Relaxed structures: HfMoSeTe3

Biaxial strain was applied to HfMoSeTe3 in the (0001) plane. Positive strain is tensile. Indices refer to the conventional cell of the ordered crystal (P3m1). The atoms and the rest of the lattice relaxed, so that the only stress is the imposed one.

HfMoSeTe3 (P3m1), -1% biaxial strain in the (0001) plane, relaxed in rev-vdW-DF2 (VASP):
{"group": "P3m1", "cell": {"a": 3.608, "c": 13.843}, "sites": [["Hf", "1a", 0, 0, 0.236], ["Mo", "1b", "1/3", "2/3", 0.7548], ["Se", "1b", "1/3", "2/3", 0.1184], ["Te", "1a", 0, 0, 0.6256], ["Te", "1a", 0, 0, 0.8839], ["Te", "1b", "1/3", "2/3", 0.3812]]}

HfMoSeTe3 (P3m1), +1% biaxial strain in the (0001) plane, relaxed in rev-vdW-DF2 (VASP):
{"group": "P3m1", "cell": {"a": 3.681, "c": 13.575}, "sites": [["Hf", "1a", 0, 0, 0.2373], ["Mo", "1b", "1/3", "2/3", 0.754], ["Se", "1b", "1/3", "2/3", 0.119], ["Te", "1a", 0, 0, 0.6244], ["Te", "1a", 0, 0, 0.8838], ["Te", "1b", "1/3", "2/3", 0.3815]]}

HfMoSeTe3 (P3m1), +2% biaxial strain in the (0001) plane, relaxed in rev-vdW-DF2 (VASP):
{"group": "P3m1", "cell": {"a": 3.717, "c": 13.496}, "sites": [["Hf", "1a", 0, 0, 0.2371], ["Mo", "1b", "1/3", "2/3", 0.7541], ["Se", "1b", "1/3", "2/3", 0.1191], ["Te", "1a", 0, 0, 0.6246], ["Te", "1a", 0, 0, 0.8838], ["Te", "1b", "1/3", "2/3", 0.3813]]}

HfMoSeTe3 (P3m1), +2% biaxial strain in the (0001) plane, other dimensions held, relaxed in rev-vdW-DF2 (VASP):
{"group": "P3m1", "cell": {"a": 3.717, "c": 13.699}, "sites": [["Hf", "1a", 0, 0, 0.2373], ["Mo", "1b", "1/3", "2/3", 0.754], ["Se", "1b", "1/3", "2/3", 0.1209], ["Te", "1a", 0, 0, 0.6262], ["Te", "1a", 0, 0, 0.8819], ["Te", "1b", "1/3", "2/3", 0.3797]]}
